Relaxed structures: GeSi3

Films of GeSi3 with (001) faces were cut to different thicknesses. Hydrogen caps every broken bond. Indices refer to the conventional cell of the ordered crystal (Cmcm). On the cubic axes of the simpler crystal in which Si and Ge aren't told apart, (001) is of the type {110}. The in-plane lattice was held at the bulk's, and all atoms relaxed.

GeSi3 (Cmcm), relaxed in PBE (GPAW):
{"group": "Cmcm", "cell": {"a": 7.843, "b": 11.075, "c": 3.918}, "sites": [["Ge", "4c", 0, 0.4342, 0.25], ["Si", "4c", 0, 0.0624, 0.75], ["Si", "8g", 0.2466, 0.1891, 0.75]]}

The (001) surface of GeSi3 (Cmcm), 3.9 Å film, hydrogen-capped, relaxed in PBE (GPAW):
16
Lattice="6.7855 0 0 -2.2533 6.4004 0 0 0 17.4617" pbc="T T F"
H 2.42 3.091 6.476
H 3.278 0.159 6.559
H 5.47 3.255 6.559
H -2.145 6.324 6.555
Ge 1.671 3.621 7.743
Si 6.198 0.416 7.797
Si -0.578 2.775 7.781
Si 1.723 6.025 7.781
Si 2.809 0.376 9.681
Ge 2.861 2.779 9.719
Si 5.11 3.626 9.681
Si -1.665 5.984 9.665
H 6.677 0.077 10.906
H -0.938 3.145 10.903
H 1.254 6.241 10.903
H 2.112 3.31 10.986

The (001) surface of GeSi3 (Cmcm), 5.9 Å film, hydrogen-capped, relaxed in PBE (GPAW):
20
Lattice="6.7855 0 0 -2.2533 6.4004 0 0 0 19.4206" pbc="T T F"
H 2.414 3.095 6.439
H 3.297 0.18 6.572
H 5.457 3.231 6.572
H -2.131 6.314 6.569
Ge 1.674 3.619 7.716
Si 6.216 0.403 7.815
Si -0.573 2.766 7.79
Si 1.733 6.023 7.79
Si 2.834 0.364 9.71
Ge 2.856 2.783 9.71
Si 5.13 3.606 9.71
Si -1.664 5.983 9.71
Si 6.216 0.403 11.605
Si -0.573 2.766 11.631
Si 1.733 6.023 11.631
Ge 1.674 3.619 11.705
H 3.297 0.18 12.849
H 5.457 3.231 12.849
H -2.131 6.314 12.852
H 2.414 3.095 12.981

The (001) surface of GeSi3 (Cmcm), 7.8 Å film, hydrogen-capped, relaxed in PBE (GPAW):
24
Lattice="6.7855 0 0 -2.2533 6.4004 0 0 0 21.3796" pbc="T T F"
H 2.389 3.113 6.405
H 3.287 0.199 6.582
H 5.436 3.234 6.582
H -2.142 6.321 6.583
Ge 1.664 3.627 7.695
Si 6.204 0.412 7.828
Si -0.583 2.775 7.796
Si 1.721 6.029 7.796
Si 2.824 0.368 9.721
Ge 2.851 2.786 9.685
Si 5.123 3.615 9.721
Si -1.681 5.995 9.728
Si 6.214 0.405 11.651
Si -0.59 2.786 11.659
Ge 1.681 3.615 11.694
Si 1.708 6.032 11.659
Si 2.811 0.372 13.583
Si 5.115 3.625 13.583
Si -1.671 5.988 13.552
Ge 2.869 2.774 13.685
H 6.674 0.079 14.797
H -0.904 3.167 14.797
H 1.245 6.201 14.797
H 2.143 3.287 14.974
